Sr3Tc2O8 (R-3m)

This crystal was modelled from Ba3Mn2O8 (R-3m) by replacing Ba by Sr, then replacing Mn by Tc.

How was it computed?
Structure relaxed by r2SCAN in the program VASP. Relaxed separately: PBEsol (VASP) and the machine-learned potential PET-OMat-S.

Computing times, on virtual CPUs of a shared Intel Xeon server
Method | k-points | One run
r2SCAN (VASP) | 8×8×8 | 2.4 min on 8 CPUs
PBEsol (VASP) | 8×8×8 | 2.2 min on 4 CPUs
LAK (VASP) | 8×8×8 | 7.9 min on 4 CPUs
HSE03 (VASP) | 4×4×4 | 15 min on 16 CPUs
PET-OMat-S | n/a | under 1 s on 1 CPU
One run is the wall time to compute the 13-atom cell from scratch, at fixed geometry with those k-points, plus any analysis of its bands, orbitals and charges, which differs between methods.

A machine-learned potential finds that this structure, once disturbed, distorts and gains at least 24 meV per atom. The density of states is a broadened average over interpolated bands, and can be 20% or more from the value at the Fermi level itself.

Where are the atoms?
data_Sr3Tc2O8
_symmetry_space_group_name_H-M 'R-3m'
_symmetry_Int_Tables_number 166
_cell_length_a 5.735
_cell_length_b 5.735
_cell_length_c 20.461
_cell_angle_alpha 90
_cell_angle_beta 90
_cell_angle_gamma 120
loop_
_atom_site_label
_atom_site_fract_x
_atom_site_fract_y
_atom_site_fract_z
O1 0 0 0.3153
O2 0.1623 0.3246 0.1022
Tc1 0 0 0.4032
Sr1 0 0 0
Sr2 0 0 0.1984

What does the calculation predict?
Property | r2SCAN | PBEsol | PET-OMat-S
Formation energy (eV/atom) | −2.297 | −2.138 | n/a
Volume per atom (Å³) | 14.94 | 14.64 | 15.58
Density of states within 0.4 eV of E_F (states/eV per atom) | 0.76 | 0.74 | n/a

It has no band gap in r2SCAN, and the states at the Fermi level are mainly Tc d and O p.

What is known of its stability?
At 0 K, PET-OMat-S finds it unstable against strain.